Relaxed structures: In5GaP4Sb2

In In5GaP4Sb2, a fraction x of the P atoms was replaced by As. Every composition used one cell of 12 atoms with 4 of these sites, and the atoms and the lattice relaxed.

In5GaP4Sb2 (C222), relaxed in N12 (VASP):
{"group": "C222", "cell": {"a": 5.987, "b": 18.005, "c": 5.987}, "sites": [["Ga", "2d", 0, 0, 0.5], ["In", "2b", 0, 0.5, 0], ["In", "4g", 0, 0.1512, 0], ["In", "4h", 0, 0.3465, 0.5], ["P", "8l", 0.239, 0.0728, 0.7373], ["Sb", "4k", 0.25, 0.25, 0.2446]]}

In5GaP4Sb2 (C222), relaxed in r2SCAN+rVV10 (our DFT code):
{"group": "C222", "cell": {"a": 6.019, "b": 18.047, "c": 6.02}, "sites": [["Ga", "2d", 0, 0, 0.5], ["In", "2b", 0, 0.5, 0], ["In", "4g", 0, 0.1513, 0], ["In", "4h", 0, 0.3459, 0.5], ["P", "8l", 0.2385, 0.0728, 0.7363], ["Sb", "4k", 0.25, 0.25, 0.2438]]}

In5GaP4Sb2 (C222), relaxed in HISS (our DFT code):
{"group": "C222", "cell": {"a": 5.993, "b": 18.026, "c": 5.995}, "sites": [["Ga", "2d", 0, 0, 0.5], ["In", "2b", 0, 0.5, 0], ["In", "4g", 0, 0.1517, 0], ["In", "4h", 0, 0.3457, 0.5], ["P", "8l", 0.2392, 0.0733, 0.7372], ["Sb", "4k", 0.25, 0.25, 0.2443]]}

In5GaP4Sb2 (C222), relaxed in LDA (CP2K):
{"group": "C222", "cell": {"a": 5.972, "b": 17.911, "c": 5.976}, "sites": [["Ga", "2d", 0, 0, 0.5], ["In", "2b", 0, 0.5, 0], ["In", "4g", 0, 0.1514, 0], ["In", "4h", 0, 0.3457, 0.5], ["P", "8l", 0.2388, 0.073, 0.7366], ["Sb", "4k", 0.25, 0.25, 0.2437]]}

In5GaAsP3Sb2 (P1), relaxed in PBEsol (our DFT code):
12
Lattice="-9.0759 0.0015 3.0184 9.0797 -0.0069 3.0299 -0.0028 6.0534 -0.0055" pbc="T T T"
Ga 0.036 2.993 0.027
P -1.316 1.592 1.445
P 1.331 4.456 1.447
Sb 4.513 1.475 1.511
In 0.027 0.026 3.004
In -2.835 2.991 2.981
In 2.796 3.04 3.025
In -6.332 6.032 3.016
In 6.302 0.042 3.051
Sb 4.538 4.576 4.529
P 1.356 1.585 4.607
As -1.332 4.452 4.598

In5GaAsP3Sb2 (P1), relaxed in HSE06 (our DFT code):
12
Lattice="-9.1145 0.0031 3.0308 9.1184 -0.0059 3.0426 -0.003 6.0735 -0.0028" pbc="T T T"
Ga 0.036 3.005 0.027
Sb 4.533 1.483 1.519
P -1.329 1.594 1.454
P 1.343 4.476 1.456
In 0.027 0.027 3.016
In -2.849 3.003 2.997
In 2.813 3.05 3.037
In -6.348 6.056 3.03
In 6.319 0.04 3.066
P 1.365 1.588 4.624
As -1.343 4.474 4.618
Sb 4.554 4.587 4.551

In5GaAsP3Sb2 (P1), relaxed in HISS (our DFT code):
12
Lattice="-9.0563 0.0029 3.0097 9.0599 -0.0055 3.0206 -0.0028 6.031 -0.0026" pbc="T T T"
Ga 0.034 2.984 0.027
P -1.321 1.583 1.442
P 1.335 4.445 1.445
Sb 4.505 1.476 1.507
In 0.027 0.026 2.994
In 6.275 0.039 3.044
In -2.827 2.984 2.976
In 2.794 3.028 3.016
In -6.305 6.014 3.009
Sb 4.525 4.553 4.519
P 1.356 1.577 4.592
As -1.335 4.444 4.586

In5GaAsP3Sb2 (P1), relaxed in LDA (CP2K):
12
Lattice="-9.0036 0.0015 2.9982 9.0073 -0.0068 3.0095 -0.0027 6.0132 -0.0052" pbc="T T T"
Ga 0.035 2.973 0.027
P -1.309 1.581 1.435
P 1.322 4.427 1.437
Sb 4.477 1.467 1.501
In 0.028 0.027 2.984
In 6.245 0.04 3.031
In -2.816 2.971 2.963
In 2.779 3.02 3.004
In -6.276 5.992 2.996
Sb 4.501 4.543 4.5
P 1.348 1.574 4.576
As -1.323 4.424 4.567

In5GaAs2P2Sb2 (C2), relaxed in PBEsol (our DFT code):
{"group": "C2", "cell": {"a": 18.249, "b": 6.086, "c": 6.09, "beta": 90.11}, "sites": [["As", "4c", 0.075, 0.2384, 0.263], ["Ga", "2b", 0, 0.9899, 0.5], ["In", "2a", 0, 0.5071, 0], ["In", "4c", 0.1532, 0.9961, 0.9887], ["In", "4c", 0.1561, 0.5059, 0.5086], ["P", "4c", 0.0731, 0.7598, 0.7368], ["Sb", "4c", 0.2486, 0.7513, 0.2438]]}

In5GaAs2P2Sb2 (C2), relaxed in N12 (VASP):
{"group": "C2", "cell": {"a": 18.238, "b": 6.074, "c": 6.075, "beta": 90.09}, "sites": [["As", "4c", 0.0751, 0.2387, 0.2625], ["Ga", "2b", 0, 0.9893, 0.5], ["In", "2a", 0, 0.508, 0], ["In", "4c", 0.1531, 0.9954, 0.9883], ["In", "4c", 0.1558, 0.5065, 0.5094], ["P", "4c", 0.073, 0.7598, 0.7373], ["Sb", "4c", 0.2487, 0.751, 0.2442]]}

In5GaAs2P2Sb2 (C2), relaxed in r2SCAN+rVV10 (our DFT code):
{"group": "C2", "cell": {"a": 18.23, "b": 6.09, "c": 6.089, "beta": 90.11}, "sites": [["As", "4c", 0.0749, 0.2381, 0.2633], ["Ga", "2b", 0, 0.9904, 0.5], ["In", "2a", 0, 0.5067, 0], ["In", "4c", 0.1532, 0.9962, 0.9893], ["In", "4c", 0.1561, 0.5058, 0.5083], ["P", "4c", 0.0729, 0.7602, 0.7365], ["Sb", "4c", 0.2487, 0.7511, 0.2438]]}

In5GaAs2P2Sb2 (C2), relaxed in HSE06 (our DFT code):
{"group": "C2", "cell": {"a": 18.329, "b": 6.111, "c": 6.11, "beta": 90.11}, "sites": [["As", "4c", 0.0752, 0.2387, 0.2623], ["Ga", "2b", 0, 0.9902, 0.5], ["In", "2a", 0, 0.5072, 0], ["In", "4c", 0.1538, 0.996, 0.9895], ["In", "4c", 0.1562, 0.5058, 0.5081], ["P", "4c", 0.0734, 0.7597, 0.7374], ["Sb", "4c", 0.2488, 0.7511, 0.2446]]}

In5GaAs2P2Sb2 (C2), relaxed in HISS (our DFT code):
{"group": "C2", "cell": {"a": 18.206, "b": 6.069, "c": 6.067, "beta": 90.11}, "sites": [["As", "4c", 0.0751, 0.2388, 0.2624], ["Ga", "2b", 0, 0.9902, 0.5], ["In", "2a", 0, 0.5073, 0], ["In", "4c", 0.1537, 0.996, 0.9899], ["In", "4c", 0.1563, 0.5058, 0.508], ["P", "4c", 0.0735, 0.7598, 0.7374], ["Sb", "4c", 0.2489, 0.7509, 0.2443]]}

In5GaAs2P2Sb2 (C2), relaxed in LDA (CP2K):
{"group": "C2", "cell": {"a": 18.104, "b": 6.047, "c": 6.049, "beta": 90.1}, "sites": [["As", "4c", 0.0751, 0.2386, 0.263], ["Ga", "2b", 0, 0.9898, 0.5], ["In", "2a", 0, 0.5073, 0], ["In", "4c", 0.1535, 0.9963, 0.9892], ["In", "4c", 0.1564, 0.5056, 0.5086], ["P", "4c", 0.0732, 0.7599, 0.7368], ["Sb", "4c", 0.2486, 0.751, 0.2439]]}

In5GaAs3PSb2 (P1), relaxed in PBEsol (our DFT code):
12
Lattice="-9.1809 0.0013 3.0665 9.1774 -0.007 3.0561 -0.0027 6.1285 -0.0058" pbc="T T T"
Ga 0.038 3.101 0.029
Sb 4.559 1.488 1.525
As -1.349 1.615 1.471
P 1.371 4.519 1.461
In 2.862 3.094 3.021
In 0.022 6.092 3.033
In 6.329 0.018 3.058
In -2.909 3.044 3.061
In -6.369 6.083 3.082
Sb 4.583 4.624 4.58
As 1.38 1.606 4.655
As -1.376 4.514 4.657

In5GaAs3PSb2 (P1), relaxed in HSE06 (our DFT code):
12
Lattice="-9.2212 0.0026 3.0786 9.2179 -0.0057 3.0684 -0.0028 6.1473 -0.0032" pbc="T T T"
Ga 0.037 3.109 0.029
Sb 4.581 1.499 1.531
As -1.362 1.616 1.477
P 1.381 4.537 1.471
In 2.877 3.103 3.035
In 0.022 6.114 3.047
In 6.348 0.016 3.071
In -2.92 3.056 3.074
In -6.386 6.105 3.097
Sb 4.6 4.636 4.601
As 1.39 1.609 4.673
As -1.386 4.535 4.676

In5GaAs3PSb2 (P1), relaxed in HISS (our DFT code):
12
Lattice="-9.1603 0.0029 3.0567 9.1566 -0.0065 3.0456 -0.0031 6.1033 -0.0037" pbc="T T T"
Ga 0.036 3.086 0.028
Sb 4.552 1.488 1.521
As -1.353 1.604 1.466
P 1.371 4.503 1.459
In 6.307 0.014 3.047
In 2.858 3.081 3.013
In 0.021 6.07 3.024
In -2.902 3.034 3.051
In -6.345 6.064 3.076
As 1.38 1.598 4.639
As -1.376 4.501 4.641
Sb 4.569 4.604 4.568

In5GaAs3PSb2 (P1), relaxed in LDA (CP2K):
12
Lattice="-9.1098 0.0016 3.0452 9.1065 -0.0063 3.0351 -0.0026 6.0861 -0.0047" pbc="T T T"
Ga 0.037 3.08 0.031
Sb 4.524 1.48 1.515
As -1.341 1.602 1.461
P 1.364 4.488 1.452
In 6.275 0.018 3.036
In -2.89 3.023 3.041
In 2.845 3.073 3.003
In 0.023 6.05 3.012
In -6.313 6.043 3.06
Sb 4.547 4.593 4.549
As 1.37 1.596 4.622
As -1.367 4.484 4.625

In5GaAs4Sb2 (C222), relaxed in PBEsol (our DFT code):
{"group": "C222", "cell": {"a": 6.16, "b": 18.468, "c": 6.165}, "sites": [["As", "8l", 0.2398, 0.0751, 0.7373], ["Ga", "2d", 0, 0, 0.5], ["In", "2b", 0, 0.5, 0], ["In", "4g", 0, 0.1553, 0], ["In", "4h", 0, 0.3418, 0.5], ["Sb", "4k", 0.25, 0.25, 0.244]]}

In5GaAs4Sb2 (C222), relaxed in r2SCAN+rVV10 (our DFT code):
{"group": "C222", "cell": {"a": 6.159, "b": 18.453, "c": 6.161}, "sites": [["As", "8l", 0.2394, 0.075, 0.737], ["Ga", "2d", 0, 0, 0.5], ["In", "2b", 0, 0.5, 0], ["In", "4g", 0, 0.1552, 0], ["In", "4h", 0, 0.3419, 0.5], ["Sb", "4k", 0.25, 0.25, 0.244]]}

In5GaAs4Sb2 (C222), relaxed in HSE06 (our DFT code):
{"group": "C222", "cell": {"a": 6.184, "b": 18.506, "c": 6.182}, "sites": [["As", "8l", 0.2399, 0.0754, 0.7379], ["Ga", "2d", 0, 0, 0.5], ["In", "2b", 0, 0.5, 0], ["In", "4g", 0, 0.1559, 0], ["In", "4h", 0, 0.3417, 0.5], ["Sb", "4k", 0.25, 0.25, 0.2448]]}

In5GaAs4Sb2 (C222), relaxed in HISS (our DFT code):
{"group": "C222", "cell": {"a": 6.141, "b": 18.417, "c": 6.141}, "sites": [["As", "8l", 0.2397, 0.0754, 0.738], ["Ga", "2d", 0, 0, 0.5], ["In", "2b", 0, 0.5, 0], ["In", "4g", 0, 0.1559, 0], ["In", "4h", 0, 0.3419, 0.5], ["Sb", "4k", 0.25, 0.25, 0.2451]]}

In5GaAs4Sb2 (C222), relaxed in LDA (CP2K):
{"group": "C222", "cell": {"a": 6.118, "b": 18.322, "c": 6.123}, "sites": [["As", "8l", 0.2398, 0.0753, 0.7374], ["Ga", "2d", 0, 0, 0.5], ["In", "2b", 0, 0.5, 0], ["In", "4g", 0, 0.1556, 0], ["In", "4h", 0, 0.3416, 0.5], ["Sb", "4k", 0.25, 0.25, 0.2442]]}
